Relaxed structures: Ag2InNbO5

In Ag2InNbO5, every Nb atom was replaced by V, Sb or Ta. Each began in the structure of Ag2InNbO5, and the atoms and the lattice relaxed within its symmetry.

Ag2InNbO5 (P4mm), unstable to distortion according to a learned potential, relaxed in PBE (VASP):
{"group": "P4mm", "cell": {"a": 4.011, "c": 8.385}, "sites": [["Ag", "1a", 0, 0, 0.024], ["Ag", "1a", 0, 0, 0.4054], ["In", "1b", 0.5, 0.5, 0.2682], ["Nb", "1b", 0.5, 0.5, 0.7523], ["O", "1b", 0.5, 0.5, 0.5379], ["O", "2c", 0, 0.5, 0.211], ["O", "2c", 0, 0.5, 0.7952]]}

Ag2InVO5 (P4mm), unstable to distortion according to a learned potential, relaxed in PBE (VASP):
{"group": "P4mm", "cell": {"a": 3.905, "c": 8.182}, "sites": [["Ag", "1a", 0, 0, 0.009], ["Ag", "1a", 0, 0, 0.4266], ["In", "1b", 0.5, 0.5, 0.2714], ["O", "1b", 0.5, 0.5, 0.5483], ["O", "2c", 0, 0.5, 0.2016], ["O", "2c", 0, 0.5, 0.7939], ["V", "1b", 0.5, 0.5, 0.7536]]}
